Relaxed structures from a DFT study of interstitial C in Dy2O3 (Ia-3)

They can include metastable forms and reference structures, such as a clean host or a free molecule. Learned potentials proposed many of the starting structures, and made any amorphous part.

A periodic cell (CDy32O48, charge -2), relaxed in DD-RSH-CAM:
81
Lattice="0 0 -10.5989 0 10.5989 0 10.5989 0 0" pbc="T T T"
Dy 0.005 0.004 -10.553
Dy 0.053 5.334 -10.553
Dy 7.972 2.332 -10.536
Dy 2.665 2.976 -10.536
Dy 5.31 5.297 -10.517
Dy 7.992 7.584 -10.518
O 3.818 1.385 -9.484
O 6.817 3.934 -9.476
O 1.544 6.707 -9.51
O 9.143 9.216 -9.471
O 9.574 1.492 -9.173
O 1.06 3.831 -9.173
O 4.262 9.098 -9.192
O 6.698 1.067 -9.076
O 6.368 6.793 -9.147
O 1.405 9.569 -9.087
O 3.944 4.245 -9.008
O 9.285 6.339 -9.007
Dy 5.32 2.599 -8.223
Dy 0.064 7.978 -8.227
Dy 3.025 0 -7.912
Dy 7.628 5.296 -7.881
Dy 2.339 5.358 -7.885
Dy 8.247 10.596 -7.91
Dy 10.589 2.679 -7.575
Dy 5.306 7.969 -7.553
O 1.364 1.079 -6.804
O 9.233 4.268 -6.711
O 3.945 6.369 -6.715
O 9.557 9.132 -6.655
O 6.644 9.555 -6.713
O 4.266 1.453 -6.609
O 6.38 3.776 -6.626
O 1.092 6.843 -6.578
O 9.059 1.399 -6.344
O 1.484 3.982 -6.331
O 6.814 6.664 -6.3
O 3.786 9.21 -6.315
Dy 10.559 0.043 -5.294
Dy 2.65 2.356 -5.315
Dy 5.309 5.267 -5.258
Dy 7.978 8.298 -5.287
Dy 7.925 2.962 -5.227
Dy 0.027 5.334 -5.243
Dy 2.731 7.675 -5.093
Dy 5.141 10.463 -5.009
O 1.332 9.236 -4.326
O 6.736 1.34 -4.191
O 3.792 3.948 -4.224
O 9.11 6.679 -4.2
O 0.981 1.59 -3.954
O 9.547 3.822 -3.882
O 4.347 6.653 -3.867
O 6.506 9.037 -3.878
O 3.818 1.236 -3.835
O 9.229 9.604 -3.773
O 6.676 4.231 -3.737
O 1.39 6.364 -3.707
O 3.804 9.23 -3.147
Dy 10.581 7.988 -2.963
Dy 5.27 2.612 -2.915
Dy 2.205 0.066 -2.696
Dy 7.604 0 -2.576
Dy 3.032 5.301 -2.587
Dy 8.306 5.291 -2.591
Dy 0 2.679 -2.256
Dy 5.418 7.908 -2.29
C 4.162 9.765 -1.789
O 9.252 1.062 -1.454
O 1.391 4.267 -1.439
O 6.745 6.257 -1.36
O 1.035 9.131 -1.361
O 6.447 1.589 -1.309
O 4.258 3.803 -1.296
O 9.582 6.8 -1.321
O 1.444 1.428 -0.975
O 9.144 3.953 -0.979
O 3.837 6.658 -0.982
O 6.966 9.209 -0.943
Dy 5.285 10.576 -0.073
Dy 2.714 8.345 -0.033

A periodic cell (CDy32O48, charge +3, net moment 1 μB), relaxed in DD-RSH-CAM:
81
Lattice="0 0 -10.5989 0 10.5989 0 10.5989 0 0" pbc="T T T"
O 3.821 1.37 -9.571
O 6.754 3.924 -9.566
O 1.465 6.728 -9.54
O 9.109 9.188 -9.495
O 9.467 1.591 -9.319
O 1.028 3.828 -9.248
O 6.32 6.79 -9.226
O 4.201 9.086 -9.226
O 6.644 1.042 -9.102
O 3.899 4.255 -9.109
O 9.176 6.262 -9.134
O 1.194 9.776 -8.725
Dy 5.288 2.681 -8.31
Dy 10.548 7.723 -8.348
Dy 8.271 0.085 -8.013
Dy 7.554 5.272 -7.956
Dy 3.217 0.002 -7.949
Dy 2.303 5.271 -7.943
C 0.472 10.406 -7.751
Dy 10.494 2.733 -7.679
Dy 5.319 7.919 -7.598
O 1.19 0.728 -7.046
O 10.343 9.567 -6.98
O 9.2 4.273 -6.804
O 3.886 6.37 -6.799
O 6.84 9.495 -6.757
O 4.219 1.5 -6.666
O 6.301 3.798 -6.675
O 0.977 6.754 -6.669
O 1.47 3.808 -6.394
O 9.105 1.387 -6.346
O 6.764 6.648 -6.333
O 3.885 9.233 -6.331
Dy 5.337 0.021 -5.28
Dy 7.91 3.007 -5.302
Dy 0.001 5.251 -5.27
Dy 5.255 5.3 -5.304
Dy 2.613 7.65 -5.305
Dy 2.721 2.366 -5.244
Dy 7.798 8.201 -5.17
Dy 10.496 0.146 -5.025
O 3.777 3.922 -4.252
O 9.115 6.66 -4.265
O 6.813 1.368 -4.243
O 1.449 9.288 -4.207
O 1.105 1.569 -3.934
O 9.527 3.775 -3.931
O 4.215 6.807 -3.94
O 6.304 9.078 -3.914
O 9.165 9.501 -3.864
O 3.953 1.04 -3.801
O 6.641 4.266 -3.813
O 1.36 6.365 -3.811
Dy 5.303 2.664 -2.975
Dy -0.001 7.929 -2.97
Dy 2.968 5.303 -2.66
Dy 8.262 5.298 -2.662
Dy 2.34 0.009 -2.611
Dy 7.568 10.594 -2.635
Dy 10.593 2.686 -2.302
Dy 5.273 7.922 -2.31
O 9.217 1.028 -1.561
O 1.364 4.256 -1.509
O 6.645 6.34 -1.504
O 3.92 9.53 -1.488
O 6.321 1.474 -1.388
O 4.236 3.808 -1.381
O 9.529 6.801 -1.377
O 1.038 9.102 -1.278
O 9.088 3.932 -1.075
O 3.767 6.67 -1.05
O 6.786 9.217 -1.05
O 1.458 1.358 -1.028
Dy 10.491 0.041 -0.069
Dy 7.887 2.362 -0.053
Dy 10.578 5.277 -0.054
Dy 2.696 8.229 -0.056
Dy 2.639 2.988 -0.011
Dy 5.278 5.293 -0.007
Dy 7.915 7.597 -0.01
Dy 5.308 10.592 -0.028

A periodic cell (CDy32O48, charge +2), relaxed in DD-RSH-CAM:
81
Lattice="0 0 -10.5989 0 10.5989 0 10.5989 0 0" pbc="T T T"
Dy 5.285 5.332 -10.596
O 3.812 1.376 -9.561
O 6.745 3.963 -9.555
O 1.464 6.77 -9.516
O 9.171 9.248 -9.528
O 9.312 1.662 -9.295
O 1.034 3.845 -9.265
O 6.361 6.806 -9.223
O 4.273 9.06 -9.242
O 6.589 1.043 -9.098
O 3.903 4.274 -9.118
O 9.208 6.32 -9.107
O 1.412 9.676 -8.642
C 0.887 0.205 -8.314
Dy 5.301 2.706 -8.301
Dy 10.495 7.834 -8.219
Dy 8.258 0.038 -7.969
Dy 2.298 5.298 -7.953
Dy 7.592 5.289 -7.954
Dy 3.433 10.56 -7.898
Dy 10.488 2.726 -7.726
Dy 5.346 7.891 -7.578
O 1.3 0.677 -7.189
O 9.227 4.274 -6.816
O 3.923 6.328 -6.787
O 6.666 9.57 -6.792
O 6.345 3.805 -6.669
O 1.038 6.754 -6.652
O 9.539 9.111 -6.655
O 4.265 1.524 -6.618
O 9.173 1.383 -6.373
O 1.475 3.809 -6.409
O 6.813 6.663 -6.338
O 3.908 9.193 -6.265
Dy 7.955 2.992 -5.307
Dy 0.017 5.273 -5.282
Dy 5.314 5.309 -5.29
Dy 2.65 7.608 -5.289
Dy 7.957 8.271 -5.293
Dy 2.717 2.382 -5.234
Dy 5.358 10.591 -5.208
Dy 10.515 10.554 -5.212
O 3.796 3.938 -4.252
O 9.143 6.681 -4.256
O 6.837 1.378 -4.241
O 1.491 9.24 -4.232
O 1.06 1.509 -4.018
O 9.54 3.813 -3.943
O 4.258 6.795 -3.924
O 6.387 9.097 -3.908
O 3.941 1.071 -3.773
O 6.676 4.258 -3.81
O 1.382 6.347 -3.795
O 9.241 9.549 -3.778
Dy 5.316 2.674 -2.976
Dy 0.022 7.941 -2.955
Dy 8.277 5.329 -2.665
Dy 2.312 0.015 -2.637
Dy 7.618 0.005 -2.636
Dy 2.994 5.312 -2.646
Dy 0.003 2.696 -2.344
Dy 5.311 7.951 -2.326
O 9.213 1.105 -1.531
O 1.377 4.272 -1.511
O 6.664 6.366 -1.49
O 3.921 9.541 -1.515
O 6.316 1.479 -1.407
O 4.261 3.825 -1.372
O 9.542 6.821 -1.371
O 1.033 9.148 -1.268
O 1.467 1.397 -1.071
O 9.107 3.967 -1.082
O 3.776 6.699 -1.046
O 6.808 9.24 -1.04
Dy 5.312 0.018 -0.056
Dy 7.856 2.411 -0.067
Dy 10.483 0.139 -0.042
Dy 2.646 2.993 -0.012
Dy 0.002 5.324 -0.038
Dy 7.95 7.63 -0.003
Dy 2.687 8.262 -0.042

A periodic cell (CDy32O48, charge -1, atomic moments summing to 0.7 μB), relaxed in r2SCAN:
81
Lattice="0 0 -10.5989 0 10.5989 0 10.5989 0 0" pbc="T T T"
Dy 0.014 0.017 -10.578
Dy 7.961 2.322 -10.583
Dy 2.67 2.984 -10.569
Dy 0.042 5.324 -10.58
Dy 5.317 5.299 -10.553
Dy 7.999 7.597 -10.557
O 3.83 1.383 -9.511
O 6.821 3.931 -9.519
O 1.533 6.7 -9.534
O 9.138 9.231 -9.511
O 9.565 1.511 -9.21
O 1.067 3.829 -9.204
O 6.369 6.804 -9.188
O 4.258 9.103 -9.214
O 6.697 1.058 -9.098
O 9.277 6.348 -9.054
O 1.396 9.567 -9.098
O 3.947 4.256 -9.05
Dy 5.324 2.632 -8.264
Dy 0.044 7.972 -8.254
Dy 3.015 0.004 -7.933
Dy 8.279 0.011 -7.939
Dy 2.335 5.34 -7.913
Dy 7.632 5.306 -7.921
Dy 0.002 2.681 -7.601
Dy 5.307 7.963 -7.582
O 1.373 1.076 -6.818
O 9.246 4.281 -6.755
O 3.944 6.368 -6.758
O 6.658 9.574 -6.764
O 6.388 3.786 -6.661
O 9.552 9.127 -6.677
O 4.275 1.483 -6.646
O 1.093 6.839 -6.617
O 9.078 1.404 -6.363
O 1.503 3.967 -6.342
O 6.814 6.674 -6.331
O 3.807 9.229 -6.323
Dy 10.57 0.033 -5.325
Dy 2.658 2.34 -5.315
Dy 7.955 2.992 -5.267
Dy 0.031 5.333 -5.276
Dy 5.312 5.274 -5.296
Dy 7.969 8.304 -5.303
Dy 2.712 7.66 -5.168
Dy 5.239 10.553 -5.183
O 1.361 9.243 -4.347
O 6.772 1.372 -4.233
O 3.808 3.931 -4.248
O 9.116 6.691 -4.235
O 0.99 1.581 -3.968
O 9.565 3.834 -3.909
O 4.342 6.669 -3.917
O 6.438 9.088 -3.915
O 3.871 1.154 -3.821
O 6.688 4.253 -3.777
O 1.399 6.365 -3.753
O 9.23 9.593 -3.805
Dy 5.292 2.646 -2.964
Dy 0.002 7.984 -2.993
O 3.696 9.126 -2.894
Dy 2.18 0.089 -2.72
Dy 7.632 0.01 -2.627
Dy 3.035 5.309 -2.623
Dy 8.321 5.299 -2.627
Dy 0.002 2.692 -2.278
Dy 5.44 7.87 -2.324
C 4.04 9.642 -1.662
O 9.246 1.068 -1.484
O 1.396 4.278 -1.468
O 6.749 6.263 -1.403
O 9.589 6.801 -1.353
O 1.034 9.135 -1.374
O 6.382 1.519 -1.349
O 4.269 3.804 -1.336
O 1.448 1.437 -1.006
O 9.136 3.946 -1.011
O 3.846 6.663 -1.012
O 6.941 9.215 -1.018
Dy 2.672 8.306 -0.009
Dy 5.326 10.584 -0.006
